Relaxed structures: MoO3

One point defect at a time was put into MoO3: O vacancy; Mo interstitial; Cu interstitial. The perfect cell has 32 atoms. Its lattice was held, and the atoms relaxed.

A neutral O vacancy in MoO3 (Pm-3m), 32-atom cell, relaxed in PBEsol:
{"group": "P4/mmm", "cell": {"a": 7.577, "c": 7.577}, "sites": [["Mo", "2g", 0, 0, 0.2634], ["Mo", "2h", 0.5, 0.5, 0.2501], ["Mo", "4i", 0, 0.5, 0.2479], ["O", "1b", 0, 0, 0.5], ["O", "1c", 0.5, 0.5, 0], ["O", "1d", 0.5, 0.5, 0.5], ["O", "2e", 0, 0.5, 0.5], ["O", "2f", 0, 0.5, 0], ["O", "8s", 0, 0.2439, 0.2377], ["O", "8t", 0.2485, 0.5, 0.2501]]}

A neutral Mo interstitial in MoO3 (Pm-3m), 32-atom cell, relaxed in PBEsol:
{"group": "Pm-3m", "cell": {"a": 7.577}, "sites": [["Mo", "1a", 0, 0, 0], ["Mo", "8g", 0.2523, 0.2523, 0.2523], ["O", "12i", 0, 0.2338, 0.2338], ["O", "12j", 0.248, 0.248, 0.5]]}

A neutral Cu interstitial in MoO3 (Pm-3m), 32-atom cell, relaxed in PBEsol:
{"group": "Pm-3m", "cell": {"a": 7.577}, "sites": [["Cu", "1a", 0, 0, 0], ["Mo", "8g", 0.2511, 0.2511, 0.2511], ["O", "12i", 0, 0.2463, 0.2463], ["O", "12j", 0.2496, 0.2496, 0.5]]}
